Relaxed structures: In3GaO6

The Ga and In atoms of In3GaO6 were arranged in different patterns on the sites that they share. All patterns used one cell of 20 atoms with 8 of these sites, and the atoms and the lattice relaxed.

In3GaO6 (R-3), R-3 order with 50% unlike pairs, relaxed in PBEsol (VASP):
{"group": "R-3", "cell": {"a": 5.39, "c": 28.579}, "sites": [["Ga", "6c", 0, 0, 0.0724], ["In", "6c", 0, 0, 0.1792], ["In", "6c", 0, 0, 0.3193], ["In", "6c", 0, 0, 0.4273], ["O", "18f", 0.0038, 0.715, 0.8772], ["O", "18f", 0.0125, 0.3715, 0.2912]]}

In3GaO6 (R32), relaxed in PBEsol (VASP):
{"group": "R32", "cell": {"a": 5.392, "c": 28.541}, "sites": [["Ga", "6c", 0, 0, 0.0508], ["In", "6c", 0, 0, 0.1969], ["In", "6c", 0, 0, 0.3046], ["In", "6c", 0, 0, 0.4441], ["O", "9d", 0, 0.2795, 0], ["O", "9e", 0, 0.2928, 0.5], ["O", "18f", 0.0115, 0.6409, 0.4146]]}

In3GaO6 (R-3), R-3 order with 12% unlike pairs, relaxed in PBEsol (VASP):
{"group": "R-3", "cell": {"a": 5.381, "c": 28.738}, "sites": [["Ga", "6c", 0, 0, 0.3237], ["In", "6c", 0, 0, 0.0674], ["In", "6c", 0, 0, 0.1783], ["In", "6c", 0, 0, 0.4265], ["O", "18f", 0.0005, 0.2943, 0.8766], ["O", "18f", 0.0218, 0.3774, 0.0379]]}
